Relaxed structures: In4AlAsSb4

Films of In4AlAsSb4 were cut with (010) or (100) faces. Each has the bulk's composition, and bare surfaces. Indices refer to the conventional cell of the ordered crystal (Imm2). On the tetragonal axes of the simpler crystal in which Al and In aren't told apart, (010) is of the type {100} and (100) is of the type {100}. The in-plane lattice was held at the bulk's, and all atoms relaxed.

In4AlAsSb4 (Imm2), relaxed in HSE06:
{"group": "Imm2", "cell": {"a": 4.515, "b": 4.515, "c": 31.88}, "sites": [["Al", "2a", 0, 0, 0.3973], ["As", "2b", 0, 0.5, 0.7524], ["In", "2a", 0, 0, 0.2064], ["In", "2a", 0, 0, 0.6015], ["In", "2a", 0, 0, 0.7982], ["In", "2a", 0, 0, 0.9965], ["Sb", "2b", 0, 0.5, 0.154], ["Sb", "2b", 0, 0.5, 0.3511], ["Sb", "2b", 0, 0.5, 0.549], ["Sb", "2b", 0, 0.5, 0.9436]]}

The (010) surface of In4AlAsSb4 (Imm2), 9.0 Å film, relaxed in HSE06:
40
Lattice="31.9431 0 0 0 4.5137 0 0 0 19.7447" pbc="T T F"
Sb 14.335 0 5.848
As 7.829 0 5.996
Sb 1.176 0 6.327
Sb 21.262 0 6.253
In 9.106 2.257 6.622
Sb 27.152 0 6.656
In 15.705 2.257 6.768
In 2.646 2.257 7.09
In 22.497 2.257 7.36
Al 28.322 2.257 7.529
Al 12.902 0 8.107
Sb 11.4 2.257 8.246
In 6.595 0 8.344
In 19.521 0 8.494
Sb 17.811 2.257 8.609
Sb 4.924 2.257 8.713
In 0.01 0 8.919
In 25.739 0 9.128
As 24.255 2.257 9.293
Sb 30.274 2.257 9.315
Sb 14.302 0 10.43
As 8.283 0 10.451
In 9.767 2.257 10.616
In 15.982 2.257 10.826
Sb 20.896 0 11.032
Sb 1.839 0 11.135
In 3.549 2.257 11.251
In 22.567 2.257 11.401
Sb 27.372 0 11.499
Al 28.873 2.257 11.637
Al 12.351 0 12.216
In 6.525 0 12.385
In 18.617 0 12.655
In 31.676 0 12.976
In 25.078 0 13.123
Sb 11.181 2.257 13.089
Sb 17.147 2.257 13.418
Sb 5.29 2.257 13.491
As 23.801 2.257 13.749
Sb 30.306 2.257 13.896

The (010) surface of In4AlAsSb4 (Imm2), 9.0 Å film, relaxed in PBEsol:
40
Lattice="31.7152 0 0 0 4.5015 0 0 0 19.7447" pbc="T T F"
Sb 14.272 0 5.784
As 7.733 0 5.953
Sb 21.172 0 6.269
Sb 1.099 0 6.367
In 9.001 2.251 6.601
Sb 26.932 0 6.717
In 15.609 2.251 6.757
In 2.566 2.251 7.138
In 22.37 2.251 7.419
Al 28.096 2.251 7.609
Al 12.827 0 8.029
Sb 11.331 2.251 8.167
In 6.534 0 8.308
In 19.422 0 8.488
Sb 17.716 2.251 8.588
Sb 4.877 2.251 8.706
In 0.008 0 8.979
In 25.575 0 9.211
As 24.1 2.251 9.368
Sb 30.054 2.251 9.388
As 8.243 0 10.376
Sb 14.196 0 10.357
In 9.717 2.251 10.534
In 15.865 2.251 10.766
Sb 20.735 0 11.039
Sb 1.859 0 11.157
In 3.564 2.251 11.256
In 22.391 2.251 11.436
Sb 27.188 0 11.578
Al 28.685 2.251 11.716
Al 12.238 0 12.136
In 6.513 0 12.326
In 18.424 0 12.607
In 31.466 0 12.987
Sb 11.074 2.251 13.027
In 24.859 0 13.144
Sb 16.957 2.251 13.377
Sb 5.315 2.251 13.476
As 23.591 2.251 13.792
Sb 30.13 2.251 13.96

The (010) surface of In4AlAsSb4 (Imm2), 9.0 Å film, relaxed in r2SCAN:
40
Lattice="31.9089 0 0 0 4.5201 0 0 0 19.7447" pbc="T T F"
Sb 14.332 0 5.817
As 7.799 0 5.966
Sb 1.139 0 6.336
Sb 21.272 0 6.251
In 9.074 2.26 6.589
Sb 27.113 0 6.675
In 15.699 2.26 6.743
In 2.614 2.26 7.092
In 22.498 2.26 7.37
Al 28.289 2.26 7.537
Al 12.889 0 8.075
Sb 11.388 2.26 8.199
In 6.585 0 8.324
In 19.524 0 8.491
Sb 17.808 2.26 8.588
Sb 4.913 2.26 8.697
In 0.009 0 8.948
In 25.718 0 9.165
As 24.237 2.26 9.323
Sb 30.232 2.26 9.336
As 8.282 0 10.422
Sb 14.278 0 10.409
In 9.764 2.26 10.579
In 15.964 2.26 10.797
Sb 20.868 0 11.048
Sb 1.854 0 11.157
In 3.57 2.26 11.254
In 22.539 2.26 11.421
Sb 27.343 0 11.546
Al 28.844 2.26 11.67
Al 12.335 0 12.208
In 6.544 0 12.374
In 18.569 0 12.653
In 31.654 0 13.002
Sb 11.159 2.26 13.069
In 25.029 0 13.155
Sb 17.093 2.26 13.409
Sb 5.318 2.26 13.494
As 23.754 2.26 13.779
Sb 30.286 2.26 13.927

The (100) surface of In4AlAsSb4 (Imm2), 9.0 Å film, relaxed in HSE06:
40
Lattice="4.5104 0 0 0 31.9431 0 0 0 19.7407" pbc="T T F"
Sb 0 17.54 6.007
Sb 0 4.976 6.196
Sb 0 30.187 6.198
Sb 0 11.156 6.29
As 0 24.125 6.275
In 2.256 16.163 6.927
In 2.256 22.87 6.942
In 2.256 3.575 7.084
Al 2.256 29.018 7.075
In 2.256 9.802 7.234
In 0 18.986 8.451
Al 0 12.546 8.573
In 0 25.379 8.61
In 0 31.675 8.627
In 0 6.352 8.685
Sb 2.256 20.678 8.694
Sb 2.256 14.046 8.76
Sb 2.256 1.427 8.882
As 2.256 7.827 8.942
Sb 2.256 27.076 8.873
As 0 23.799 10.799
Sb 0 11.104 10.868
Sb 0 17.398 10.859
Sb 0 4.707 11.047
Sb 0 30.017 10.981
In 2.256 9.408 11.13
In 2.256 15.704 11.114
In 2.256 22.324 11.056
Al 2.256 28.518 11.167
In 2.256 3.014 11.29
In 0 25.774 12.507
Al 0 13.046 12.666
In 0 19.547 12.657
In 0 0.191 12.813
In 0 6.899 12.798
As 2.256 8.153 13.466
Sb 2.256 14.215 13.543
Sb 2.256 20.948 13.545
Sb 2.256 27.128 13.451
Sb 2.256 1.568 13.734

The (100) surface of In4AlAsSb4 (Imm2), 9.0 Å film, relaxed in PBEsol:
40
Lattice="4.5039 0 0 0 31.7152 0 0 0 19.7407" pbc="T T F"
Sb 0 17.43 6.041
Sb 0 4.953 6.175
Sb 0 29.961 6.171
Sb 0 11.092 6.282
As 0 23.946 6.291
In 2.252 16.072 6.986
In 2.252 22.709 6.989
In 2.252 3.57 7.088
Al 2.252 28.813 7.084
In 2.252 9.76 7.258
In 0 18.837 8.494
Al 0 12.451 8.577
In 0 25.183 8.625
In 0 31.432 8.598
In 0 6.305 8.664
Sb 2.252 20.519 8.734
Sb 2.252 13.94 8.79
Sb 2.252 1.403 8.854
As 2.252 7.764 8.934
Sb 2.252 26.869 8.881
As 0 23.621 10.807
Sb 0 11.012 10.86
Sb 0 17.26 10.887
Sb 0 4.662 11.007
Sb 0 29.798 10.95
In 2.252 9.325 11.116
In 2.252 15.574 11.143
In 2.252 22.162 11.076
In 2.252 2.979 11.247
Al 2.252 28.309 11.164
In 0 25.617 12.483
Al 0 12.955 12.657
In 0 19.428 12.652
In 0 0.214 12.755
In 0 6.852 12.751
As 2.252 8.089 13.45
Sb 2.252 26.95 13.459
Sb 2.252 14.103 13.569
Sb 2.252 20.811 13.566
Sb 2.252 1.572 13.7

The (100) surface of In4AlAsSb4 (Imm2), 9.0 Å film, relaxed in r2SCAN:
40
Lattice="4.5208 0 0 0 31.9089 0 0 0 19.7407" pbc="T T F"
Sb 0 17.53 6.007
Sb 0 4.984 6.18
Sb 0 30.145 6.181
Sb 0 11.147 6.285
As 0 24.102 6.277
In 2.261 16.155 6.928
In 2.261 22.852 6.943
In 2.261 3.583 7.069
Al 2.261 28.977 7.054
In 2.261 9.79 7.226
In 0 18.959 8.466
Al 0 12.532 8.575
In 0 25.347 8.617
In 0 31.633 8.617
In 0 6.344 8.681
Sb 2.261 20.653 8.696
Sb 2.261 14.03 8.758
Sb 2.261 1.422 8.861
As 2.261 7.815 8.935
Sb 2.261 27.046 8.865
As 0 23.769 10.805
Sb 0 11.091 10.875
Sb 0 17.377 10.88
Sb 0 4.699 11.044
Sb 0 29.984 10.983
In 2.261 9.393 11.124
In 2.261 15.678 11.124
In 2.261 22.299 11.06
Al 2.261 28.486 11.165
In 2.261 3.004 11.275
In 0 25.745 12.514
Al 0 13.022 12.687
In 0 19.538 12.672
In 0 0.2 12.813
In 0 6.897 12.798
As 2.261 8.147 13.464
Sb 2.261 27.101 13.456
Sb 2.261 14.19 13.56
Sb 2.261 20.938 13.561
Sb 2.261 1.576 13.734
